Relaxed structures: AlB3N4

Biaxial strain was applied to AlB3N4 in the (11-20) plane. Positive strain is tensile. Indices refer to the conventional cell of the ordered crystal (P3m1). The atoms and the rest of the lattice relaxed, so that the only stress is the imposed one.

AlB3N4 (P3m1), relaxed in PBE (GPAW):
{"group": "P3m1", "cell": {"a": 2.706, "c": 8.976}, "sites": [["Al", "1a", 0, 0, 0.5015], ["B", "1a", 0, 0, 0.9963], ["B", "1c", "2/3", "1/3", 0.2302], ["B", "1c", "2/3", "1/3", 0.7624], ["N", "1a", 0, 0, 0.2889], ["N", "1a", 0, 0, 0.8225], ["N", "1c", "2/3", "1/3", 0.0558], ["N", "1c", "2/3", "1/3", 0.5923]]}

AlB3N4 (P3m1), -2% biaxial strain in the (11-20) plane, relaxed in PBE (GPAW):
{"group": "Cm", "cell": {"a": 4.593, "b": 2.728, "c": 8.797, "beta": 90.0}, "sites": [["Al", "2a", 0.0022, 0, 0.5012], ["B", "2a", 0.1668, 0.5, 0.7626], ["B", "2a", 0.1684, 0.5, 0.2309], ["B", "2a", 0.4984, 0.5, 0.9967], ["N", "2a", 0.0013, 0, 0.289], ["N", "2a", 0.164, 0.5, 0.5917], ["N", "2a", 0.1657, 0.5, 0.0558], ["N", "2a", 0.4998, 0.5, 0.8221]]}

AlB3N4 (P3m1), -1% biaxial strain in the (11-20) plane, relaxed in PBE (GPAW):
{"group": "Cm", "cell": {"a": 4.64, "b": 2.716, "c": 8.887, "beta": 90.0}, "sites": [["Al", "2a", 0.0011, 0, 0.5013], ["B", "2a", 0.1668, 0.5, 0.7625], ["B", "2a", 0.1676, 0.5, 0.2306], ["B", "2a", 0.4991, 0.5, 0.9965], ["N", "2a", 0.0006, 0, 0.289], ["N", "2a", 0.1654, 0.5, 0.592], ["N", "2a", 0.1663, 0.5, 0.0558], ["N", "2a", 0.4998, 0.5, 0.8223]]}

AlB3N4 (P3m1), +1% biaxial strain in the (11-20) plane, relaxed in PBE (GPAW):
{"group": "Cm", "cell": {"a": 4.733, "b": 2.696, "c": 9.067, "beta": 90.0}, "sites": [["Al", "2a", 0.001, 0, 0.4982], ["B", "2a", 0.3336, 0, 0.2376], ["B", "2a", 0.3345, 0, 0.7701], ["B", "2a", 0.4989, 0.5, 0.0039], ["N", "2a", 0.0003, 0, 0.7112], ["N", "2a", 0.3322, 0, 0.4074], ["N", "2a", 0.3332, 0, 0.9442], ["N", "2a", 0.4995, 0.5, 0.1774]]}

AlB3N4 (P3m1), +2% biaxial strain in the (11-20) plane, relaxed in PBE (GPAW):
{"group": "Cm", "cell": {"a": 4.78, "b": 2.688, "c": 9.156, "beta": 90.0}, "sites": [["Al", "2a", 0.002, 0, 0.4978], ["B", "2a", 0.334, 0, 0.2377], ["B", "2a", 0.3358, 0, 0.7704], ["B", "2a", 0.4977, 0.5, 0.0041], ["N", "2a", 0.0005, 0, 0.7113], ["N", "2a", 0.3312, 0, 0.4071], ["N", "2a", 0.3334, 0, 0.9442], ["N", "2a", 0.4988, 0.5, 0.1774]]}

AlB3N4 (P3m1), +2% biaxial strain in the (11-20) plane, other dimensions held, relaxed in PBE (GPAW):
{"group": "Cm", "cell": {"a": 4.78, "b": 2.706, "c": 9.156, "beta": 90.0}, "sites": [["Al", "2a", 0.0015, 0, 0.4976], ["B", "2a", 0.3338, 0, 0.2378], ["B", "2a", 0.3353, 0, 0.7704], ["B", "2a", 0.4982, 0.5, 0.0041], ["N", "2a", 0.0004, 0, 0.7113], ["N", "2a", 0.3317, 0, 0.4073], ["N", "2a", 0.3334, 0, 0.9442], ["N", "2a", 0.499, 0.5, 0.1774]]}
